Relaxed structures: La2Sc4Ge3O2

In La2Sc4Ge3O2, one O atom in 6 was replaced by C or Se. All runs used one cell of 33 atoms, in which the atoms and the lattice relaxed.

C substituting for O in La2Sc4Ge3O2 (I4/mmm), 1 in 6, relaxed in r2SCAN:
{"group": "Fmm2", "cell": {"a": 6.157, "b": 18.472, "c": 23.771}, "sites": [["C", "4a", 0, 0, 0.4138], ["Ge", "4a", 0, 0, 0.001], ["Ge", "4a", 0, 0, 0.1621], ["Ge", "4a", 0, 0, 0.8353], ["Ge", "8c", 0, 0.1666, 0.6633], ["Ge", "8c", 0, 0.1679, 0.5006], ["Ge", "8c", 0, 0.1682, 0.3359], ["La", "4a", 0, 0, 0.31], ["La", "4a", 0, 0, 0.6931], ["La", "8c", 0, 0.1667, 0.1929], ["La", "8c", 0, 0.1669, 0.8075], ["O", "4a", 0, 0, 0.5851], ["O", "8c", 0, 0.1668, 0.0852], ["O", "8c", 0, 0.1693, 0.9144], ["Sc", "8b", 0.25, 0.25, 0.0755], ["Sc", "8b", 0.25, 0.25, 0.4244], ["Sc", "16e", 0.2487, 0.0831, 0.4246], ["Sc", "16e", 0.2494, 0.0834, 0.5754]]}

C substituting for O in La2Sc4Ge3O2 (I4/mmm), 1 in 6, relaxed in PBEsol (doubtful: it relaxed to a cell whose proportions differ from the given one's by over 8%):
{"group": "Fmm2", "cell": {"a": 6.096, "b": 18.291, "c": 23.469}, "sites": [["C", "4a", 0, 0, 0.4129], ["Ge", "4a", 0, 0, 0.001], ["Ge", "4a", 0, 0, 0.1624], ["Ge", "4a", 0, 0, 0.8357], ["Ge", "8c", 0, 0.1666, 0.6636], ["Ge", "8c", 0, 0.1678, 0.5007], ["Ge", "8c", 0, 0.1679, 0.3361], ["La", "4a", 0, 0, 0.3085], ["La", "4a", 0, 0, 0.6941], ["La", "8c", 0, 0.1666, 0.1939], ["La", "8c", 0, 0.1667, 0.8064], ["O", "4a", 0, 0, 0.5854], ["O", "8c", 0, 0.1667, 0.0855], ["O", "8c", 0, 0.169, 0.914], ["Sc", "8b", 0.25, 0.25, 0.0762], ["Sc", "8b", 0.25, 0.25, 0.4236], ["Sc", "16e", 0.2495, 0.0833, 0.5759], ["Sc", "16e", 0.2498, 0.0835, 0.4241]]}

Se substituting for O in La2Sc4Ge3O2 (I4/mmm), 1 in 6, relaxed in r2SCAN:
{"group": "Fmm2", "cell": {"a": 6.243, "b": 18.785, "c": 23.626}, "sites": [["Ge", "4a", 0, 0, 0.1628], ["Ge", "4a", 0, 0, 0.8369], ["Ge", "4a", 0, 0, 0.9996], ["Ge", "8c", 0, 0.1665, 0.3356], ["Ge", "8c", 0, 0.1665, 0.6626], ["Ge", "8c", 0, 0.1695, 0.5006], ["La", "4a", 0, 0, 0.3042], ["La", "4a", 0, 0, 0.6923], ["La", "8c", 0, 0.1669, 0.8044], ["La", "8c", 0, 0.1671, 0.1924], ["O", "4a", 0, 0, 0.5836], ["O", "8c", 0, 0.1661, 0.0846], ["O", "8c", 0, 0.1737, 0.9147], ["Sc", "8b", 0.25, 0.25, 0.0755], ["Sc", "8b", 0.25, 0.25, 0.4237], ["Sc", "16e", 0.2307, 0.0939, 0.9243], ["Sc", "16e", 0.2499, 0.0833, 0.5756], ["Se", "4a", 0, 0, 0.4325]]}

Se substituting for O in La2Sc4Ge3O2 (I4/mmm), 1 in 6, relaxed in PBEsol (doubtful: it relaxed to a cell whose proportions differ from the given one's by over 8%):
{"group": "Fmm2", "cell": {"a": 6.181, "b": 18.598, "c": 23.296}, "sites": [["Ge", "4a", 0, 0, 0.1631], ["Ge", "4a", 0, 0, 0.8371], ["Ge", "4a", 0, 0, 0.9991], ["Ge", "8c", 0, 0.1659, 0.3355], ["Ge", "8c", 0, 0.1665, 0.6624], ["Ge", "8c", 0, 0.1694, 0.5003], ["La", "4a", 0, 0, 0.3052], ["La", "4a", 0, 0, 0.6932], ["La", "8c", 0, 0.1669, 0.1933], ["La", "8c", 0, 0.1676, 0.8032], ["O", "4a", 0, 0, 0.5837], ["O", "8c", 0, 0.1661, 0.0847], ["O", "8c", 0, 0.1737, 0.9139], ["Sc", "8b", 0.25, 0.25, 0.076], ["Sc", "8b", 0.25, 0.25, 0.4236], ["Sc", "16e", 0.2313, 0.0936, 0.9225], ["Sc", "16e", 0.2498, 0.0834, 0.076], ["Se", "4a", 0, 0, 0.4386]]}
